Relaxed structures: Pt3TeSe5

A uniaxial stress strained Pt3TeSe5 along [11-20]. Positive strain is tensile. Indices refer to the conventional cell of the ordered crystal (P31m). On the hexagonal axes of the simpler crystal in which Se and Te aren't told apart, [11-20] is of the type <10-10>. The atoms and the rest of the lattice relaxed, so that the only stress is the imposed one.

Pt3TeSe5 (P31m), -3% uniaxial strain along [11-20], relaxed in rev-vdW-DF2 (VASP):
{"group": "Cm", "cell": {"a": 6.444, "b": 11.62, "c": 5.126, "beta": 91.4}, "sites": [["Pt", "2a", 0.3372, 0, 0.9981], ["Pt", "4b", 0.3315, 0.3316, 0.9963], ["Se", "2a", 0.1699, 0.5, 0.7426], ["Se", "4b", 0.0008, 0.3329, 0.2497], ["Se", "4b", 0.164, 0.1642, 0.7425], ["Te", "2a", 0.0003, 0, 0.2823]]}

Pt3TeSe5 (P31m), -1.5% uniaxial strain along [11-20], relaxed in rev-vdW-DF2 (VASP):
{"group": "Cm", "cell": {"a": 6.543, "b": 11.564, "c": 5.081, "beta": 90.68}, "sites": [["Pt", "2a", 0.3371, 0, 0.9975], ["Pt", "4b", 0.3315, 0.3316, 0.9967], ["Se", "2a", 0.1705, 0.5, 0.7425], ["Se", "4b", 0.0004, 0.3331, 0.2499], ["Se", "4b", 0.1642, 0.1643, 0.7424], ["Te", "2a", 0.0002, 0, 0.2821]]}

Pt3TeSe5 (P31m), +1.5% uniaxial strain along [11-20], relaxed in rev-vdW-DF2 (VASP):
{"group": "Cm", "cell": {"a": 6.741, "b": 11.454, "c": 5.003, "beta": 90.6}, "sites": [["Pt", "2a", 0.1632, 0.5, 0.9963], ["Pt", "4b", 0.1684, 0.1685, 0.9973], ["Se", "2a", 0.3279, 0, 0.7426], ["Se", "4b", 0.0004, 0.3336, 0.2499], ["Se", "4b", 0.3355, 0.3355, 0.7426], ["Te", "2a", 0.0002, 0, 0.2815]]}

Pt3TeSe5 (P31m), +3% uniaxial strain along [11-20], relaxed in rev-vdW-DF2 (VASP):
{"group": "Cm", "cell": {"a": 6.841, "b": 11.406, "c": 4.968, "beta": 91.18}, "sites": [["Pt", "2a", 0.1634, 0.5, 0.996], ["Pt", "4b", 0.1684, 0.1686, 0.9975], ["Se", "2a", 0.327, 0, 0.7428], ["Se", "4b", 0.001, 0.3337, 0.2496], ["Se", "4b", 0.3351, 0.3355, 0.7429], ["Te", "2a", 0.0007, 0, 0.2812]]}

Pt3TeSe5 (P31m), +3% uniaxial strain along [11-20], other dimensions held, relaxed in rev-vdW-DF2 (VASP):
{"group": "Cm", "cell": {"a": 6.842, "b": 11.505, "c": 5.041, "beta": 90.0}, "sites": [["Pt", "2a", 0.1634, 0.5, 0.0033], ["Pt", "4b", 0.1685, 0.1685, 0.0027], ["Se", "2a", 0.3297, 0, 0.2535], ["Se", "4b", 0.338, 0.3357, 0.2525], ["Se", "4b", 0.498, 0.1664, 0.7551], ["Te", "2a", 0.4979, 0.5, 0.7226]]}
